Tetragonal HfIrGa5 from first principles

The starting structure is a calculated one from the Alexandria database (agm002275263).

Method
VASP relaxed the cell in r2SCAN, with PBE PAW potentials (Ga_d, Hf_pv, Ir), a 500 eV cutoff, Gaussian smearing of 0.1 eV. That geometry also served for the hybrid HSE06 (VASP). A copy was also relaxed with PBEsol (GPAW) and the machine-learned potential SevenNet-l3i5.

Computing times, on virtual CPUs of a shared AMD EPYC server
Method | k-points | One run
r2SCAN (VASP) | 9×9×6 | not given
r2SCAN (GPAW) | 9×9×6 | 2.6 min on 8 CPUs
PBEsol (GPAW) | 9×9×6 | 2.2 min on 2 CPUs
SCAN+rVV10 (VASP) | 9×9×6 | not given
LAK (VASP) | 9×9×6 | not given
HSE06 (VASP) | 8×8×6 | not given
HSEsol (VASP) | 8×8×6 | not given
SevenNet-l3i5 | n/a | under 1 s on 1 CPU
One run is the wall time to compute the 7-atom cell from scratch, at fixed geometry with those k-points, plus any analysis of its bands, orbitals and charges, which differs between methods. HSE06 (VASP) takes its exact exchange from every second k-point along each axis. HSEsol (VASP) takes its exact exchange from every second k-point along each axis.

HSE06 tends to make a metal's bands too wide and its moments too large, so a GGA is often nearer to measurement. The density of states is a broadened average over interpolated bands, and can be 20% or more from the value at the Fermi level itself. The k-mesh alone can make changes of about 3% in the density of states, so its trend here is hardly resolved.

Structure
data_HfIrGa5
_symmetry_space_group_name_H-M 'P4/mmm'
_symmetry_Int_Tables_number 123
_cell_length_a 4.22
_cell_length_b 4.22
_cell_length_c 6.623
_cell_angle_alpha 90
_cell_angle_beta 90
_cell_angle_gamma 90
loop_
_atom_site_label
_atom_site_fract_x
_atom_site_fract_y
_atom_site_fract_z
Ga1 0.5 0.5 0
Ga2 0 0.5 0.2922
Hf1 0 0 0
Ir1 0 0 0.5

Stability
At 0 K, PBEsol finds no imaginary vibration at the zone centre, though SevenNet-l3i5 finds it unstable, with imaginary vibration in a supercell of 56 atoms (down to 68i cm⁻¹).

Properties
Formation energy (eV/atom): r2SCAN gives −0.447, PBEsol gives −0.434, SevenNet-l3i5 gives −0.432
Bulk modulus (GPa): PBEsol gives 128, SevenNet-l3i5 gives 107
Density of states within 0.4 eV of E_F (states/eV per atom): r2SCAN gives 0.34, PBEsol gives 0.37, HSE06 gives 0.28
Shear modulus (GPa): PBEsol gives 49, SevenNet-l3i5 gives 19